Relaxed structures: In2Ga3Sb5

Films of In2Ga3Sb5 with (100) faces were cut to different thicknesses. Each has the bulk's composition, and bare surfaces. Indices refer to the conventional cell of the ordered crystal (I-4m2). On the cubic axes of the simpler crystal in which Ga and In aren't told apart, (100) is of the type {110}. The in-plane lattice was held at the bulk's, and all atoms relaxed.

In2Ga3Sb5 (I-4m2), relaxed in HSE06:
{"group": "I-4m2", "cell": {"a": 4.456, "c": 31.558}, "sites": [["Ga", "2b", 0, 0, 0.5], ["Ga", "4e", 0, 0, 0.095], ["In", "4e", 0, 0, 0.3037], ["Sb", "2d", 0, 0.5, 0.75], ["Sb", "4f", 0, 0.5, 0.1422], ["Sb", "4f", 0, 0.5, 0.5475]]}

The (100) surface of In2Ga3Sb5 (I-4m2), 4.4 Å film, relaxed in HSE06:
20
Lattice="4.4554 0 0 0 31.5607 0 0 0 15.2198" pbc="T T F"
Sb 0 4.923 5.977
Sb 0 23.782 6.003
Sb 0 11.319 6.232
Sb 0 17.722 6.445
Sb 0 30.229 6.363
In 2.228 6.043 7.237
Ga 2.228 12.4 7.24
In 2.228 24.998 7.165
Ga 2.228 31.335 7.323
Ga 2.228 18.723 7.536
Ga 0 2.943 7.684
Ga 0 15.555 7.896
In 0 21.823 7.983
Ga 0 28.181 7.98
In 0 9.218 8.054
Sb 2.228 1.941 8.775
Sb 2.228 14.448 8.856
Sb 2.228 27.1 8.987
Sb 2.228 8.002 9.217
Sb 2.228 20.703 9.243

The (100) surface of In2Ga3Sb5 (I-4m2), 4.4 Å film, relaxed in PBEsol:
20
Lattice="4.4395 0 0 0 31.3736 0 0 0 15.2198" pbc="T T F"
Sb 0 4.894 5.951
Sb 0 23.616 5.996
Sb 0 11.251 6.253
Sb 0 17.654 6.433
Sb 0 30.08 6.386
In 2.22 5.983 7.239
In 2.22 24.817 7.176
Ga 2.22 12.317 7.263
Ga 2.22 31.165 7.358
Ga 2.22 18.621 7.548
Ga 0 2.934 7.672
Ga 0 15.478 7.861
In 0 9.13 8.044
In 0 21.67 7.981
Ga 0 28.004 7.957
Sb 2.22 1.967 8.786
Sb 2.22 14.394 8.834
Sb 2.22 26.938 8.967
Sb 2.22 7.929 9.223
Sb 2.22 20.581 9.269

The (100) surface of In2Ga3Sb5 (I-4m2), 4.4 Å film, relaxed in r2SCAN:
20
Lattice="4.4547 0 0 0 31.5655 0 0 0 15.2198" pbc="T T F"
Sb 0 4.922 5.964
Sb 0 23.769 5.993
Sb 0 11.318 6.247
Sb 0 30.247 6.393
Sb 0 17.745 6.452
In 2.227 6.036 7.234
Ga 2.227 12.396 7.245
In 2.227 24.985 7.162
Ga 2.227 31.348 7.344
Ga 2.227 18.735 7.545
Ga 0 2.952 7.675
Ga 0 15.566 7.875
In 0 21.819 7.985
Ga 0 28.179 7.975
In 0 9.202 8.058
Sb 2.227 1.963 8.768
Sb 2.227 14.464 8.827
Sb 2.227 27.101 8.972
Sb 2.227 7.986 9.226
Sb 2.227 20.705 9.256

The (100) surface of In2Ga3Sb5 (I-4m2), 6.7 Å film, relaxed in HSE06:
30
Lattice="4.4554 0 0 0 31.5607 0 0 0 17.4395" pbc="T T F"
Sb 0 23.6 6.127
Sb 0 11.265 6.186
Sb 0 4.45 6.254
Sb 0 17.271 6.303
Sb 0 30.004 6.305
In 2.228 5.989 6.896
Ga 2.228 12.529 6.936
In 2.228 25.095 6.864
Ga 2.228 18.581 6.971
Ga 2.228 31.313 6.974
Sb 2.228 1.76 8.72
Ga 0 3.33 8.72
Sb 2.228 8.148 8.72
In 0 9.91 8.72
Sb 2.228 14.503 8.72
Ga 0 16.064 8.72
Sb 2.228 20.581 8.72
In 0 22.35 8.72
Sb 2.228 27.232 8.72
Ga 0 28.791 8.72
In 2.228 5.989 10.543
Ga 2.228 12.529 10.504
Ga 2.228 18.581 10.469
Ga 2.228 31.313 10.466
In 2.228 25.095 10.575
Sb 0 17.271 11.137
Sb 0 30.004 11.135
Sb 0 4.45 11.186
Sb 0 11.265 11.254
Sb 0 23.6 11.312

The (100) surface of In2Ga3Sb5 (I-4m2), 6.7 Å film, relaxed in PBEsol:
30
Lattice="4.4395 0 0 0 31.3736 0 0 0 17.4395" pbc="T T F"
Sb 0 23.446 6.13
Sb 0 11.2 6.186
Sb 0 4.41 6.257
Sb 0 17.155 6.304
Sb 0 29.821 6.306
In 2.22 5.946 6.922
In 2.22 24.934 6.893
Ga 2.22 12.45 6.956
Ga 2.22 18.454 6.99
Ga 2.22 31.119 6.995
Sb 2.22 1.762 8.72
Ga 0 3.332 8.72
Sb 2.22 8.119 8.72
In 0 9.885 8.72
Sb 2.22 14.43 8.72
Ga 0 15.991 8.72
Sb 2.22 20.46 8.72
In 0 22.234 8.72
Sb 2.22 27.088 8.72
Ga 0 28.648 8.72
Ga 2.22 18.454 10.45
Ga 2.22 31.119 10.445
In 2.22 5.946 10.518
Ga 2.22 12.45 10.483
In 2.22 24.934 10.547
Sb 0 17.155 11.136
Sb 0 29.821 11.133
Sb 0 4.41 11.183
Sb 0 11.2 11.254
Sb 0 23.446 11.31

The (100) surface of In2Ga3Sb5 (I-4m2), 6.7 Å film, relaxed in r2SCAN:
30
Lattice="4.4547 0 0 0 31.5655 0 0 0 17.4395" pbc="T T F"
Sb 0 23.6 6.123
Sb 0 11.282 6.181
Sb 0 4.44 6.255
Sb 0 17.271 6.303
Sb 0 30.013 6.305
In 2.227 5.985 6.898
Ga 2.227 12.537 6.936
In 2.227 25.099 6.864
Ga 2.227 18.575 6.973
Ga 2.227 31.316 6.975
Sb 2.227 1.754 8.72
Ga 0 3.325 8.72
Sb 2.227 8.154 8.72
In 0 9.926 8.72
Sb 2.227 14.507 8.72
Ga 0 16.068 8.72
Sb 2.227 20.571 8.72
In 0 22.351 8.72
Sb 2.227 27.243 8.72
Ga 0 28.804 8.72
In 2.227 5.985 10.541
Ga 2.227 12.537 10.503
Ga 2.227 18.575 10.467
Ga 2.227 31.316 10.465
In 2.227 25.099 10.576
Sb 0 17.271 11.136
Sb 0 30.013 11.135
Sb 0 4.44 11.184
Sb 0 11.282 11.258
Sb 0 23.6 11.316

The (100) surface of In2Ga3Sb5 (I-4m2), 8.9 Å film, relaxed in HSE06:
40
Lattice="4.4554 0 0 0 31.5607 0 0 0 19.6593" pbc="T T F"
Sb 0 11.333 6.112
Sb 0 23.6 6.065
Sb 0 4.428 6.188
Sb 0 17.257 6.343
Sb 0 30.014 6.27
In 2.228 5.889 7.003
Ga 2.228 12.5 7.016
In 2.228 25.011 6.971
Ga 2.228 18.498 7.138
Ga 2.228 31.254 7.063
In 0 9.782 8.498
In 0 22.211 8.543
Ga 0 3.201 8.563
Ga 0 28.667 8.581
Sb 2.228 8.071 8.745
Ga 0 15.923 8.665
Sb 2.228 1.687 8.783
Sb 2.228 14.407 8.846
Sb 2.228 27.157 8.771
Sb 2.228 20.499 8.855
Sb 0 4.719 10.805
Sb 0 30.187 10.814
Sb 0 11.376 10.888
Sb 0 17.468 10.876
Sb 0 23.851 10.914
Ga 2.228 0.142 10.994
In 2.228 6.431 11.117
Ga 2.228 12.886 11.078
Ga 2.228 18.982 11.096
In 2.228 25.562 11.162
Ga 0 2.717 12.521
Ga 0 15.473 12.597
Ga 0 28.281 12.643
In 0 9.231 12.688
In 0 21.669 12.656
Sb 2.228 1.477 13.316
Sb 2.228 14.234 13.389
Sb 2.228 20.208 13.472
Sb 2.228 27.113 13.547
Sb 2.228 7.819 13.595

The (100) surface of In2Ga3Sb5 (I-4m2), 8.9 Å film, relaxed in PBEsol:
40
Lattice="4.4395 0 0 0 31.3736 0 0 0 19.6593" pbc="T T F"
Sb 0 11.263 6.11
Sb 0 23.465 6.064
Sb 0 4.385 6.212
Sb 0 17.147 6.348
Sb 0 29.842 6.285
Ga 2.22 12.41 7.032
In 2.22 24.856 7.005
In 2.22 5.835 7.052
Ga 2.22 31.062 7.097
Ga 2.22 18.372 7.158
In 0 9.74 8.5
In 0 22.092 8.538
Ga 0 3.185 8.586
Ga 0 28.51 8.59
Ga 0 15.826 8.663
Sb 2.22 1.682 8.804
Sb 2.22 8.034 8.762
Sb 2.22 14.322 8.843
Sb 2.22 20.384 8.85
Sb 2.22 27.012 8.783
Sb 0 4.697 10.81
Sb 0 30.009 10.816
Sb 0 11.325 10.876
Sb 0 17.369 10.855
Sb 0 23.721 10.897
Ga 2.22 0.14 10.996
In 2.22 6.405 11.122
Ga 2.22 12.823 11.069
Ga 2.22 18.872 11.074
In 2.22 25.426 11.159
Ga 0 2.685 12.501
Ga 0 15.375 12.562
In 0 21.522 12.607
Ga 0 28.096 12.627
In 0 9.169 12.654
Sb 2.22 1.46 13.312
Sb 2.22 14.155 13.374
Sb 2.22 20.072 13.448
Sb 2.22 26.95 13.549
Sb 2.22 7.778 13.595

The (100) surface of In2Ga3Sb5 (I-4m2), 8.9 Å film, relaxed in r2SCAN:
40
Lattice="4.4547 0 0 0 31.5655 0 0 0 19.6593" pbc="T T F"
Sb 0 11.346 6.109
Sb 0 23.601 6.059
Sb 0 4.41 6.198
Sb 0 30.025 6.277
Sb 0 17.255 6.35
In 2.227 5.879 7.008
Ga 2.227 12.505 7.012
In 2.227 25.015 6.968
Ga 2.227 18.494 7.137
Ga 2.227 31.261 7.063
In 0 9.795 8.5
In 0 22.219 8.545
Ga 0 3.197 8.577
Ga 0 28.679 8.587
Sb 2.227 8.076 8.738
Ga 0 15.922 8.67
Sb 2.227 1.684 8.782
Sb 2.227 14.408 8.839
Sb 2.227 20.497 8.845
Sb 2.227 27.171 8.764
Sb 0 4.715 10.814
Sb 0 30.191 10.821
Sb 0 11.388 10.895
Sb 0 17.467 10.877
Sb 0 23.858 10.921
Ga 2.227 0.139 10.989
In 2.227 6.436 11.114
Ga 2.227 12.896 11.072
Ga 2.227 18.979 11.082
In 2.227 25.578 11.159
Ga 0 2.711 12.522
Ga 0 15.478 12.596
Ga 0 28.288 12.647
In 0 9.232 12.691
In 0 21.661 12.652
Sb 2.227 1.472 13.309
Sb 2.227 14.242 13.382
Sb 2.227 20.193 13.461
Sb 2.227 7.818 13.6
Sb 2.227 27.129 13.551
